Computed properties of Ag5W3 (Im-3m)

This crystal was derived from W (Im-3m) by replacing 62.5% of the W by Mo in an ordered pattern, then replacing Mo by Ta, then replacing Ta by Ag.

We optimised the atoms and lattice with plane-wave PBE in VASP, keeping the symmetry. For comparison we relaxed it with the machine-learned potential PET-OMat-S.

Computing times, on virtual CPUs of a shared server
Method | k-points | One run
PBE (VASP) | 8×8×8 | 3.6 min on 1 CPU
PET-OMat-S | n/a | under 1 s on 1 CPU
One run is the wall time to compute the 8-atom cell from scratch, at fixed geometry with those k-points, plus any analysis of its bands, orbitals and charges, which differs between methods.

A machine-learned potential finds that this structure, once disturbed, distorts and gains at least 449 meV per atom. The density of states is a broadened average over interpolated bands, and can be 20% or more from the value at the Fermi level itself.

The crystal is cubic (Im-3m). Its primitive cell in fractional coordinates:
a, b, c = 5.605, 5.605, 5.605 Å; α, β, γ = 109.47°, 109.47°, 109.47°
Ag 0 0 0
Ag 0 0.5 0.5
Ag 0.5 0 0
Ag 0.5 0 0.5
Ag 0.5 0.5 0
W 0 0 0.5
W 0 0.5 0
W 0.5 0.5 0.5

At 0 K, PET-OMat-S finds it unstable against strain. In PBE it is unstable against its elements.

Property | Method and value
Formation energy (eV/atom) | PBE gives 1.050, PET-OMat-S gives 1.033
Volume per atom (Å³) | PBE gives 16.95, PET-OMat-S gives 16.95
Density of states within 0.4 eV of E_F (states/eV per atom) | PBE gives 1.07

It has no band gap in PBE, and the states at the Fermi level are mainly W d.